Relaxed structures: RhNiZn2

In RhNiZn2, every Zn atom was replaced by Mg, Cd or Hg. Each began in the structure of RhNiZn2, and the atoms and the lattice relaxed within its symmetry.

RhNiZn2 (P4/mmm), relaxed in LDA (VASP):
{"group": "P4/mmm", "cell": {"a": 4.023, "c": 2.984}, "sites": [["Ni", "1a", 0, 0, 0], ["Rh", "1c", 0.5, 0.5, 0], ["Zn", "2e", 0, 0.5, 0.5]]}

RhNiZn2 (P4/mmm), relaxed in vdW-DF3-opt2 (Quantum ESPRESSO):
{"group": "P4/mmm", "cell": {"a": 4.082, "c": 3.023}, "sites": [["Ni", "1a", 0, 0, 0], ["Rh", "1c", 0.5, 0.5, 0], ["Zn", "2e", 0, 0.5, 0.5]]}

RhNiMg2 (P4/mmm), relaxed in PBEsol (our DFT code):
{"group": "P4/mmm", "cell": {"a": 4.259, "c": 3.115}, "sites": [["Mg", "2e", 0, 0.5, 0.5], ["Ni", "1a", 0, 0, 0], ["Rh", "1c", 0.5, 0.5, 0]]}

RhNiMg2 (P4/mmm), relaxed in HSE06 (our DFT code):
{"group": "P4/mmm", "cell": {"a": 4.271, "c": 3.113}, "sites": [["Mg", "2e", 0, 0.5, 0.5], ["Ni", "1a", 0, 0, 0], ["Rh", "1c", 0.5, 0.5, 0]]}

RhNiCd2 (P4/mmm), relaxed in PBEsol (our DFT code):
{"group": "P4/mmm", "cell": {"a": 4.361, "c": 3.204}, "sites": [["Cd", "2e", 0, 0.5, 0.5], ["Ni", "1a", 0, 0, 0], ["Rh", "1c", 0.5, 0.5, 0]]}

RhNiCd2 (P4/mmm), relaxed in HSE06 (our DFT code):
{"group": "P4/mmm", "cell": {"a": 4.408, "c": 3.216}, "sites": [["Cd", "2e", 0, 0.5, 0.5], ["Ni", "1a", 0, 0, 0], ["Rh", "1c", 0.5, 0.5, 0]]}

RhNiHg2 (P4/mmm), relaxed in PBEsol (our DFT code):
{"group": "P4/mmm", "cell": {"a": 4.414, "c": 3.215}, "sites": [["Hg", "2e", 0, 0.5, 0.5], ["Ni", "1a", 0, 0, 0], ["Rh", "1c", 0.5, 0.5, 0]]}

RhNiHg2 (P4/mmm), relaxed in LDA (VASP):
{"group": "P4/mmm", "cell": {"a": 4.393, "c": 3.198}, "sites": [["Hg", "2e", 0, 0.5, 0.5], ["Ni", "1a", 0, 0, 0], ["Rh", "1c", 0.5, 0.5, 0]]}

RhNiHg2 (P4/mmm), relaxed in vdW-DF3-opt2 (Quantum ESPRESSO):
{"group": "P4/mmm", "cell": {"a": 4.456, "c": 3.247}, "sites": [["Hg", "2e", 0, 0.5, 0.5], ["Ni", "1a", 0, 0, 0], ["Rh", "1c", 0.5, 0.5, 0]]}

RhNiHg2 (P4/mmm), relaxed in HSE06 (our DFT code):
{"group": "P4/mmm", "cell": {"a": 4.448, "c": 3.231}, "sites": [["Hg", "2e", 0, 0.5, 0.5], ["Ni", "1a", 0, 0, 0], ["Rh", "1c", 0.5, 0.5, 0]]}

RhNiHg2 (P4/mmm), held on the lattice of RhNiZn2, spin-polarized, relaxed in r2SCAN (our DFT code):
{"group": "P4/mmm", "cell": {"a": 4.076, "c": 3.013}, "sites": [["Hg", "2e", 0, 0.5, 0.5], ["Ni", "1a", 0, 0, 0], ["Rh", "1c", 0.5, 0.5, 0]]}

RhNiHg2 (P4/mmm), held on the lattice of RhNiZn2, spin-polarized, relaxed in PBEsol (our DFT code):
{"group": "P4/mmm", "cell": {"a": 4.06, "c": 3.005}, "sites": [["Hg", "2e", 0, 0.5, 0.5], ["Ni", "1a", 0, 0, 0], ["Rh", "1c", 0.5, 0.5, 0]]}
